Relaxed structures: CuO

Superlattices of CuO and NiO were built with (001) interfaces. Each has n planes of Cu and then n of Ni, and n was varied. Each stands free: its atoms and lattice relaxed, so the two kinds of layer share one in-plane lattice. The two pure crystals are given unstrained, in the same structure.

CuO (P42/mmc), relaxed in WC (SIESTA):
{"group": "P4_2/mmc", "cell": {"a": 2.89, "c": 5.105}, "sites": [["Cu", "2c", 0, 0.5, 0], ["O", "2e", 0, 0, 0.25]]}

CuNiO2 (Pmmm), 1 + 1 superlattice, relaxed in r2SCAN (our DFT code):
{"group": "Pmmm", "cell": {"a": 2.75, "b": 2.956, "c": 5.037}, "sites": [["Cu", "1g", 0, 0.5, 0.5], ["Ni", "1b", 0.5, 0, 0], ["O", "2q", 0, 0, 0.2463]]}

CuNiO2 (Pmmm), 1 + 1 superlattice, relaxed in PBEsol (our DFT code):
{"group": "Pmmm", "cell": {"a": 2.747, "b": 2.95, "c": 5.014}, "sites": [["Cu", "1g", 0, 0.5, 0.5], ["Ni", "1b", 0.5, 0, 0], ["O", "2q", 0, 0, 0.2461]]}

CuNiO2 (Pmmm), 1 + 1 superlattice, relaxed in HSE06 (our DFT code):
{"group": "Pmmm", "cell": {"a": 2.765, "b": 2.988, "c": 4.998}, "sites": [["Cu", "1g", 0, 0.5, 0.5], ["Ni", "1b", 0.5, 0, 0], ["O", "2q", 0, 0, 0.2481]]}

CuNiO2 (Pmmm), 1 + 1 superlattice, relaxed in WC (SIESTA):
{"group": "Pmmm", "cell": {"a": 2.742, "b": 2.938, "c": 5.038}, "sites": [["Cu", "1g", 0, 0.5, 0.5], ["Ni", "1b", 0.5, 0, 0], ["O", "2q", 0, 0, 0.2456]]}

CuNiO2 (P-4m2), 2 + 2 superlattice, relaxed in r2SCAN (our DFT code):
{"group": "P-4m2", "cell": {"a": 2.833, "c": 10.137}, "sites": [["Cu", "2g", 0, 0.5, 0.6285], ["Ni", "2g", 0, 0.5, 0.1213], ["O", "1a", 0, 0, 0], ["O", "1d", 0, 0, 0.5], ["O", "2e", 0, 0, 0.2422]]}

CuNiO2 (P-4m2), 2 + 2 superlattice, relaxed in PBEsol (our DFT code):
{"group": "P-4m2", "cell": {"a": 2.83, "c": 10.088}, "sites": [["Cu", "2g", 0, 0.5, 0.6284], ["Ni", "2g", 0, 0.5, 0.1211], ["O", "1a", 0, 0, 0], ["O", "1d", 0, 0, 0.5], ["O", "2e", 0, 0, 0.2422]]}

CuNiO2 (P-4m2), 2 + 2 superlattice, relaxed in HSE06 (our DFT code):
{"group": "P-4m2", "cell": {"a": 2.849, "c": 10.099}, "sites": [["Cu", "2g", 0, 0.5, 0.6303], ["Ni", "2g", 0, 0.5, 0.1213], ["O", "1a", 0, 0, 0], ["O", "1d", 0, 0, 0.5], ["O", "2e", 0, 0, 0.2423]]}

CuNiO2 (Pmmm), 3 + 3 superlattice, relaxed in r2SCAN (our DFT code):
{"group": "Pmmm", "cell": {"a": 2.799, "b": 2.871, "c": 15.18}, "sites": [["Cu", "1d", 0.5, 0, 0.5], ["Cu", "2r", 0, 0.5, 0.3282], ["Ni", "1e", 0, 0.5, 0], ["Ni", "2s", 0.5, 0, 0.1617], ["O", "2q", 0, 0, 0.0804], ["O", "2q", 0, 0, 0.2427], ["O", "2q", 0, 0, 0.414]]}

CuNiO2 (Pmmm), 3 + 3 superlattice, relaxed in PBEsol (our DFT code):
{"group": "Pmmm", "cell": {"a": 2.799, "b": 2.865, "c": 15.111}, "sites": [["Cu", "1d", 0.5, 0, 0.5], ["Cu", "2r", 0, 0.5, 0.3283], ["Ni", "1e", 0, 0.5, 0], ["Ni", "2s", 0.5, 0, 0.1617], ["O", "2q", 0, 0, 0.0805], ["O", "2q", 0, 0, 0.2427], ["O", "2q", 0, 0, 0.4138]]}

CuNiO2 (Pmmm), 3 + 3 superlattice, relaxed in HSE06 (our DFT code):
{"group": "Pmmm", "cell": {"a": 2.813, "b": 2.897, "c": 15.111}, "sites": [["Cu", "1d", 0.5, 0, 0.5], ["Cu", "2r", 0, 0.5, 0.3274], ["Ni", "1e", 0, 0.5, 0], ["Ni", "2s", 0.5, 0, 0.1619], ["O", "2q", 0, 0, 0.0803], ["O", "2q", 0, 0, 0.2433], ["O", "2q", 0, 0, 0.4142]]}

NiO (P42/mmc), relaxed in r2SCAN (our DFT code):
{"group": "P4_2/mmc", "cell": {"a": 2.789, "c": 4.96}, "sites": [["Ni", "2c", 0, 0.5, 0], ["O", "2e", 0, 0, 0.25]]}

NiO (P42/mmc), relaxed in HSE06 (our DFT code):
{"group": "P4_2/mmc", "cell": {"a": 2.802, "c": 4.939}, "sites": [["Ni", "2c", 0, 0.5, 0], ["O", "2e", 0, 0, 0.25]]}

NiO (P42/mmc), relaxed in WC (SIESTA):
{"group": "P4_2/mmc", "cell": {"a": 2.776, "c": 4.97}, "sites": [["Ni", "2c", 0, 0.5, 0], ["O", "2e", 0, 0, 0.25]]}
